Relaxed structures: Pt7Cu

In Pt7Cu, one Cu atom in 4 was replaced by Sc, Rh or Re. All runs used one cell of 32 atoms, in which the atoms and the lattice relaxed.

Pt7Cu (Fm-3m), relaxed in N12 (VASP):
{"group": "Fm-3m", "cell": {"a": 7.782}, "sites": [["Cu", "4b", 0, 0, 0.5], ["Pt", "4a", 0, 0, 0], ["Pt", "24d", 0, 0.25, 0.25]]}

Sc substituting for Cu in Pt7Cu (Fm-3m), 1 in 4, relaxed in r2SCAN (our DFT code):
{"group": "Pm-3m", "cell": {"a": 7.833}, "sites": [["Cu", "3d", 0, 0, 0.5], ["Pt", "1a", 0, 0, 0], ["Pt", "3c", 0, 0.5, 0.5], ["Pt", "12i", 0, 0.2494, 0.2494], ["Pt", "12j", 0.2478, 0.2478, 0.5], ["Sc", "1b", 0.5, 0.5, 0.5]]}

Sc substituting for Cu in Pt7Cu (Fm-3m), 1 in 4, relaxed in PBEsol (our DFT code):
{"group": "Pm-3m", "cell": {"a": 7.789}, "sites": [["Cu", "3d", 0, 0, 0.5], ["Pt", "1a", 0, 0, 0], ["Pt", "3c", 0, 0.5, 0.5], ["Pt", "12i", 0, 0.2494, 0.2494], ["Pt", "12j", 0.2479, 0.2479, 0.5], ["Sc", "1b", 0.5, 0.5, 0.5]]}

Sc substituting for Cu in Pt7Cu (Fm-3m), 1 in 4, relaxed in N12 (VASP):
{"group": "Pm-3m", "cell": {"a": 7.808}, "sites": [["Cu", "3d", 0, 0, 0.5], ["Pt", "1a", 0, 0, 0], ["Pt", "3c", 0, 0.5, 0.5], ["Pt", "12i", 0, 0.2494, 0.2494], ["Pt", "12j", 0.248, 0.248, 0.5], ["Sc", "1b", 0.5, 0.5, 0.5]]}

Sc substituting for Cu in Pt7Cu (Fm-3m), 1 in 4, relaxed in HSE06 (our DFT code):
{"group": "Pm-3m", "cell": {"a": 7.813}, "sites": [["Cu", "3d", 0, 0, 0.5], ["Pt", "1a", 0, 0, 0], ["Pt", "3c", 0, 0.5, 0.5], ["Pt", "12i", 0, 0.2493, 0.2493], ["Pt", "12j", 0.248, 0.248, 0.5], ["Sc", "1b", 0.5, 0.5, 0.5]]}

Rh substituting for Cu in Pt7Cu (Fm-3m), 1 in 4, relaxed in r2SCAN (our DFT code):
{"group": "Pm-3m", "cell": {"a": 7.817}, "sites": [["Cu", "3d", 0, 0, 0.5], ["Pt", "1a", 0, 0, 0], ["Pt", "3c", 0, 0.5, 0.5], ["Pt", "12i", 0, 0.2493, 0.2493], ["Pt", "12j", 0.2487, 0.2487, 0.5], ["Rh", "1b", 0.5, 0.5, 0.5]]}

Rh substituting for Cu in Pt7Cu (Fm-3m), 1 in 4, relaxed in PBEsol (our DFT code):
{"group": "Pm-3m", "cell": {"a": 7.774}, "sites": [["Cu", "3d", 0, 0, 0.5], ["Pt", "1a", 0, 0, 0], ["Pt", "3c", 0, 0.5, 0.5], ["Pt", "12i", 0, 0.2494, 0.2494], ["Pt", "12j", 0.2488, 0.2488, 0.5], ["Rh", "1b", 0.5, 0.5, 0.5]]}

Rh substituting for Cu in Pt7Cu (Fm-3m), 1 in 4, relaxed in N12 (VASP):
{"group": "Pm-3m", "cell": {"a": 7.793}, "sites": [["Cu", "3d", 0, 0, 0.5], ["Pt", "1a", 0, 0, 0], ["Pt", "3c", 0, 0.5, 0.5], ["Pt", "12i", 0, 0.2493, 0.2493], ["Pt", "12j", 0.2488, 0.2488, 0.5], ["Rh", "1b", 0.5, 0.5, 0.5]]}

Rh substituting for Cu in Pt7Cu (Fm-3m), 1 in 4, relaxed in HSE06 (our DFT code):
{"group": "Pm-3m", "cell": {"a": 7.795}, "sites": [["Cu", "3d", 0, 0, 0.5], ["Pt", "1a", 0, 0, 0], ["Pt", "3c", 0, 0.5, 0.5], ["Pt", "12i", 0, 0.2487, 0.2487], ["Pt", "12j", 0.2489, 0.2489, 0.5], ["Rh", "1b", 0.5, 0.5, 0.5]]}

Re substituting for Cu in Pt7Cu (Fm-3m), 1 in 4, relaxed in r2SCAN (our DFT code):
{"group": "Pm-3m", "cell": {"a": 7.819}, "sites": [["Cu", "3d", 0, 0, 0.5], ["Pt", "1a", 0, 0, 0], ["Pt", "3c", 0, 0.5, 0.5], ["Pt", "12i", 0, 0.2501, 0.2501], ["Pt", "12j", 0.2516, 0.2516, 0.5], ["Re", "1b", 0.5, 0.5, 0.5]]}

Re substituting for Cu in Pt7Cu (Fm-3m), 1 in 4, relaxed in PBEsol (our DFT code):
{"group": "Pm-3m", "cell": {"a": 7.777}, "sites": [["Cu", "3d", 0, 0, 0.5], ["Pt", "1a", 0, 0, 0], ["Pt", "3c", 0, 0.5, 0.5], ["Pt", "12i", 0, 0.25, 0.25], ["Pt", "12j", 0.2514, 0.2514, 0.5], ["Re", "1b", 0.5, 0.5, 0.5]]}

Re substituting for Cu in Pt7Cu (Fm-3m), 1 in 4, relaxed in N12 (VASP):
{"group": "Pm-3m", "cell": {"a": 7.794}, "sites": [["Cu", "3d", 0, 0, 0.5], ["Pt", "1a", 0, 0, 0], ["Pt", "3c", 0, 0.5, 0.5], ["Pt", "12i", 0, 0.25, 0.25], ["Pt", "12j", 0.2517, 0.2517, 0.5], ["Re", "1b", 0.5, 0.5, 0.5]]}

Re substituting for Cu in Pt7Cu (Fm-3m), 1 in 4, relaxed in HSE06 (our DFT code):
{"group": "Pm-3m", "cell": {"a": 7.797}, "sites": [["Cu", "3d", 0, 0, 0.5], ["Pt", "1a", 0, 0, 0], ["Pt", "3c", 0, 0.5, 0.5], ["Pt", "12i", 0, 0.2504, 0.2504], ["Pt", "12j", 0.2522, 0.2522, 0.5], ["Re", "1b", 0.5, 0.5, 0.5]]}
